Relaxed structures: Sc3GaN4

In Sc3GaN4 at 6 GPa, every Sc atom was replaced by Al or Y. Each began in the structure of Sc3GaN4, and the atoms and the lattice relaxed at 6 GPa within its symmetry.

Sc3GaN4 (C2/m), at 6 GPa, relaxed in PBE (Quantum ESPRESSO):
{"group": "C2/m", "cell": {"a": 10.301, "b": 3.125, "c": 5.43, "beta": 99.08}, "sites": [["Ga", "2c", 0, 0, 0.5], ["N", "4i", 0.1214, 0.5, 0.3801], ["N", "4i", 0.1263, 0, 0.8779], ["Sc", "2b", 0, 0.5, 0], ["Sc", "4i", 0.2499, 0, 0.2517]]}

Al3GaN4 (C2/m), at 6 GPa, relaxed in PBE (Quantum ESPRESSO):
{"group": "C2/m", "cell": {"a": 9.603, "b": 2.895, "c": 5.016, "beta": 100.03}, "sites": [["Al", "2b", 0, 0.5, 0], ["Al", "4i", 0.2488, 0.5, 0.7504], ["Ga", "2c", 0, 0, 0.5], ["N", "4i", 0.1262, 0, 0.8809], ["N", "4i", 0.1294, 0.5, 0.3706]]}

Y3GaN4 (C2/m), at 6 GPa, relaxed in PBE (Quantum ESPRESSO):
{"group": "C2/m", "cell": {"a": 10.979, "b": 3.326, "c": 5.849, "beta": 98.0}, "sites": [["Ga", "2c", 0, 0, 0.5], ["N", "4i", 0.1147, 0.5, 0.3866], ["N", "4i", 0.1295, 0, 0.8825], ["Y", "2b", 0, 0.5, 0], ["Y", "4i", 0.2499, 0, 0.2541]]}
